Computed properties of HfZr3Au6In6 (I-42m)

HfZr3Au6In6 was modelled from Zr2Au3In3 (P-4m2; itself made from ZrHg3 by substitution) by replacing 25% of the Zr by Hf in an ordered pattern.

Method
We optimised the atoms and lattice with plane-wave PBE, keeping the symmetry. For comparison we relaxed it with the machine-learned potential PET-MAD-S 1.6 and r2SCAN.

Computing times, on virtual CPUs of a shared Intel Xeon (Granite Rapids) server
Method | k-points | One run
PBE | 5×5×5 | 3.8 min on 1 CPU
r2SCAN | 5×5×5 | 2.2 min on 1 CPU
PET-MAD-S 1.6 | n/a | under 1 s on 1 CPU
One run is the wall time to compute the 16-atom cell from scratch, at fixed geometry with those k-points, plus any analysis of its bands, orbitals and charges, which differs between methods.

The density of states is a broadened average over interpolated bands, and can be 20% or more from the value at the Fermi level itself.

Structure
The crystal is tetragonal (I-42m). Its primitive cell in extended XYZ format, in Å:
16
Lattice="-4.3084 4.3084 0 -4.3084 -4.3084 0 4.3084 0 8.8232" pbc="T T T"
Hf 0 0 0
Zr -4.308 0 0
Zr 0 0 4.42
Zr -4.308 0 4.403
In -6.457 0 2.261
In -2.16 0 2.261
In -2.154 -2.154 0
In -2.154 2.154 0
In 0 2.148 6.563
In 0 -2.148 6.563
Au -4.308 -2.184 2.241
Au -4.308 2.184 2.241
Au 2.184 0 6.583
Au -2.184 0 6.583
Au -2.154 -2.154 4.412
Au -2.154 2.154 4.412

Properties
Property | Method and value
Formation energy (eV/atom) | PBE gives −0.327, PET-MAD-S 1.6 gives −0.364, r2SCAN gives −0.385
Volume per atom (Å³) | PBE gives 20.47, PET-MAD-S 1.6 gives 19.93, r2SCAN gives 20.00
Bulk modulus (GPa) | PET-MAD-S 1.6 gives 100
Density of states within 0.4 eV of E_F (states/eV per atom) | PBE gives 0.65, r2SCAN gives 0.59

It has no band gap in PBE.

Stability
At 0 K, PET-MAD-S 1.6 finds no imaginary vibration in a supercell of 64 atoms. Its PBE energy of mixing from Zr2Au3In3 and Hf2Au3In3 in the P-4m2 structure is +6 meV/atom.